Crystal record: Cs4KCuBi2 (R-3m)

Cs4KCuBi2 was modelled from Cs5CuBi2 (R-3m) by replacing 20% of the Cs by K in an ordered pattern.

We optimised the atoms and lattice with plane-wave HSE06 in VASP, keeping the symmetry. For comparison we relaxed it with r2SCAN (VASP) and the machine-learned potential PET-OMat-S.

Computing times, on virtual CPUs of a shared Intel Xeon server
Method | k-points | One run
HSE06 (VASP) | 3×3×3 | 7.2 min on 16 CPUs
r2SCAN (VASP) | 4×4×4 | 3.7 min on 4 CPUs
r2SCANh (VASP) | 3×3×3 | 4.8 min on 16 CPUs
PET-OMat-S | n/a | under 1 s on 1 CPU
One run is the wall time to compute the 8-atom cell from scratch, at fixed geometry with those k-points, plus any analysis of its bands, orbitals and charges, which differs between methods. Semilocal runs correct the energies, forces and stresses of HSE06 (VASP) for a coarse k-mesh, and a single run's time leaves them out.

Spin-orbit coupling is left out of the properties listed below, though the crystal holds Bi. The HSE06 k-mesh is coarse, which can put its gap about 0.05 eV off.

The crystal is trigonal (R-3m). Its primitive cell in extended XYZ format, in Å:
8
Lattice="-3.2785 5.6785 0 3.2785 5.6785 0 -3.2785 -1.8928 -10.0387" pbc="T T T"
Cu -3.278 1.893 -5.019
K 0 0 0
Cs 0 3.786 -5.849
Cs -3.278 5.679 -4.19
Cs 0 3.786 -1.465
Cs -3.278 5.679 -8.573
Bi -3.278 1.893 -7.62
Bi 0 7.571 -2.418

Property | HSE06 | r2SCAN | PET-OMat-S
Band gap (eV) | 0.62 | 0.56 | n/a
Formation energy (eV/atom) | −0.337 | −0.392 | −0.261
Volume per atom (Å³) | 46.72 | 45.97 | 47.63
Bulk modulus (GPa) | n/a | n/a | 11
Harmonic-mean electron mass (m_e) | n/a | 0.188 | n/a
Harmonic-mean hole mass (m_e) | n/a | 1.08 | n/a

In HSE06 the gap is indirect. BEEF-vdW typically makes a semiconductor's gap 0.9 eV too narrow. BEEF-vdW in the program VASP disagrees on the band gap, giving 0.08 eV. Local-orbital PBEsol+D3(BJ) in the program SIESTA disagrees on the volume per atom, giving 39.89 Å³.

At 0 K, PBEsol in the program VASP finds almost no stiffness against one strain. Its HSE06 energy of mixing from Cs5CuBi2 and K5CuBi2 in the R-3m structure is +31 meV/atom.